Relaxed structures: FeCo3Ni12

The amount of Mn in FeCo3Ni12 was varied, by putting it in place of one Co atom (site 1 of 2) in cells of 64 and 32 atoms. In each cell the atoms and the lattice relaxed.

Mn substituting for Co (site 1 of 2) in FeCo3Ni12 (P4/mmm), 8.33% Mn, spin-polarized, relaxed in r2SCAN:
{"group": "I4/mmm", "cell": {"a": 6.996, "c": 28.03}, "sites": [["Co", "2b", 0, 0, 0.5], ["Co", "4c", 0, 0.5, 0], ["Co", "4e", 0, 0, 0.1237], ["Co", "4e", 0, 0, 0.3759], ["Co", "8g", 0, 0.5, 0.1249], ["Fe", "4d", 0, 0.5, 0.25], ["Fe", "4e", 0, 0, 0.2507], ["Mn", "2a", 0, 0, 0], ["Ni", "8f", 0.25, 0.25, 0.25], ["Ni", "8h", 0.2481, 0.2481, 0.5], ["Ni", "16m", 0.2492, 0.2492, 0.125], ["Ni", "16n", 0, 0.2489, 0.1873], ["Ni", "16n", 0, 0.2507, 0.4375], ["Ni", "16n", 0, 0.2507, 0.3129], ["Ni", "16n", 0, 0.2522, 0.0628]]}

Mn substituting for Co (site 1 of 2) in FeCo3Ni12 (P4/mmm), 8.33% Mn, spin-polarized, relaxed in PBEsol:
{"group": "I4/mmm", "cell": {"a": 6.947, "c": 27.82}, "sites": [["Co", "2b", 0, 0, 0.5], ["Co", "4c", 0, 0.5, 0], ["Co", "4e", 0, 0, 0.124], ["Co", "4e", 0, 0, 0.3756], ["Co", "8g", 0, 0.5, 0.1249], ["Fe", "4d", 0, 0.5, 0.25], ["Fe", "4e", 0, 0, 0.2501], ["Mn", "2a", 0, 0, 0], ["Ni", "8f", 0.25, 0.25, 0.25], ["Ni", "8h", 0.2478, 0.2478, 0.5], ["Ni", "16m", 0.25, 0.25, 0.3751], ["Ni", "16n", 0, 0.2499, 0.187], ["Ni", "16n", 0, 0.2499, 0.3128], ["Ni", "16n", 0, 0.25, 0.4374], ["Ni", "16n", 0, 0.252, 0.0628]]}

Mn substituting for Co (site 1 of 2) in FeCo3Ni12 (P4/mmm), 16.7% Mn, spin-polarized, relaxed in r2SCAN:
{"group": "I4/mmm", "cell": {"a": 4.937, "c": 28.232}, "sites": [["Co", "2b", 0, 0, 0.5], ["Co", "4e", 0, 0, 0.1239], ["Co", "4e", 0, 0, 0.3746], ["Fe", "4e", 0, 0, 0.2503], ["Mn", "2a", 0, 0, 0], ["Ni", "4c", 0, 0.5, 0], ["Ni", "4d", 0, 0.5, 0.25], ["Ni", "8g", 0, 0.5, 0.1253], ["Ni", "16m", 0.2479, 0.2479, 0.4368], ["Ni", "16m", 0.2494, 0.2494, 0.1875]]}

Mn substituting for Co (site 1 of 2) in FeCo3Ni12 (P4/mmm), 16.7% Mn, spin-polarized, relaxed in PBEsol:
{"group": "I4/mmm", "cell": {"a": 4.916, "c": 27.851}, "sites": [["Co", "2b", 0, 0, 0.5], ["Co", "4e", 0, 0, 0.1242], ["Co", "4e", 0, 0, 0.3745], ["Fe", "4e", 0, 0, 0.2502], ["Mn", "2a", 0, 0, 0], ["Ni", "4c", 0, 0.5, 0], ["Ni", "4d", 0, 0.5, 0.25], ["Ni", "8g", 0, 0.5, 0.1251], ["Ni", "16m", 0.2481, 0.2481, 0.4369], ["Ni", "16m", 0.2497, 0.2497, 0.1872]]}
